Relaxed structures: Y2CH2

In Y2CH2, one C atom in 6 was replaced by B, N or Si. All runs used one cell of 30 atoms, in which the atoms and the lattice relaxed.

Y2CH2 (P-3m1), relaxed in r2SCAN (VASP):
{"group": "P-3m1", "cell": {"a": 3.665, "c": 6.001}, "sites": [["C", "1a", 0, 0, 0], ["H", "2d", "1/3", "2/3", 0.6102], ["Y", "2d", "1/3", "2/3", 0.2247]]}

Y2CH2 (P-3m1), relaxed in PBEsol (VASP):
{"group": "P-3m1", "cell": {"a": 3.628, "c": 5.934}, "sites": [["C", "1a", 0, 0, 0], ["H", "2d", "1/3", "2/3", 0.6115], ["Y", "2d", "1/3", "2/3", 0.2261]]}

B substituting for C in Y2CH2 (P-3m1), 1 in 6, relaxed in r2SCAN (VASP):
{"group": "P-31m", "cell": {"a": 6.38, "c": 12.049}, "sites": [["B", "1a", 0, 0, 0], ["C", "1b", 0, 0, 0.5], ["C", "2c", "1/3", "2/3", 0], ["C", "2d", "1/3", "2/3", 0.5], ["H", "6k", 0, 0.3311, 0.8037], ["H", "6k", 0, 0.3347, 0.3068], ["Y", "6k", 0, 0.333, 0.6116], ["Y", "6k", 0, 0.3444, 0.1154]]}

B substituting for C in Y2CH2 (P-3m1), 1 in 6, relaxed in PBEsol (VASP):
{"group": "P-31m", "cell": {"a": 6.305, "c": 11.931}, "sites": [["B", "1a", 0, 0, 0], ["C", "1b", 0, 0, 0.5], ["C", "2c", "1/3", "2/3", 0], ["C", "2d", "1/3", "2/3", 0.5], ["H", "6k", 0, 0.3278, 0.805], ["H", "6k", 0, 0.3357, 0.307], ["Y", "6k", 0, 0.3331, 0.6122], ["Y", "6k", 0, 0.3465, 0.1167]]}

N substituting for C in Y2CH2 (P-3m1), 1 in 6, relaxed in r2SCAN (VASP):
{"group": "P-31m", "cell": {"a": 6.308, "c": 11.958}, "sites": [["C", "1b", 0, 0, 0.5], ["C", "2c", "1/3", "2/3", 0], ["C", "2d", "1/3", "2/3", 0.5], ["H", "6k", 0, 0.3296, 0.8089], ["H", "6k", 0, 0.336, 0.3021], ["N", "1a", 0, 0, 0], ["Y", "6k", 0, 0.3328, 0.1131], ["Y", "6k", 0, 0.3334, 0.6129]]}

N substituting for C in Y2CH2 (P-3m1), 1 in 6, relaxed in PBEsol (VASP):
{"group": "P-31m", "cell": {"a": 6.245, "c": 11.834}, "sites": [["C", "1b", 0, 0, 0.5], ["C", "2c", "1/3", "2/3", 0], ["C", "2d", "1/3", "2/3", 0.5], ["H", "6k", 0, 0.3311, 0.8087], ["H", "6k", 0, 0.3352, 0.3029], ["N", "1a", 0, 0, 0], ["Y", "6k", 0, 0.332, 0.1135], ["Y", "6k", 0, 0.3332, 0.6136]]}

Si substituting for C in Y2CH2 (P-3m1), 1 in 6, relaxed in r2SCAN (VASP):
{"group": "P-31m", "cell": {"a": 6.462, "c": 12.07}, "sites": [["C", "1b", 0, 0, 0.5], ["C", "2c", "1/3", "2/3", 0], ["C", "2d", "1/3", "2/3", 0.5], ["H", "6k", 0, 0.3255, 0.8015], ["H", "6k", 0, 0.3379, 0.309], ["Si", "1a", 0, 0, 0], ["Y", "6k", 0, 0.3324, 0.6106], ["Y", "6k", 0, 0.3601, 0.1187]]}

Si substituting for C in Y2CH2 (P-3m1), 1 in 6, relaxed in PBEsol (VASP):
{"group": "P-31m", "cell": {"a": 6.377, "c": 11.939}, "sites": [["C", "1b", 0, 0, 0.5], ["C", "2c", "1/3", "2/3", 0], ["C", "2d", "1/3", "2/3", 0.5], ["H", "6k", 0, 0.3174, 0.8037], ["H", "6k", 0, 0.3393, 0.3095], ["Si", "1a", 0, 0, 0], ["Y", "6k", 0, 0.3326, 0.6113], ["Y", "6k", 0, 0.3633, 0.1205]]}
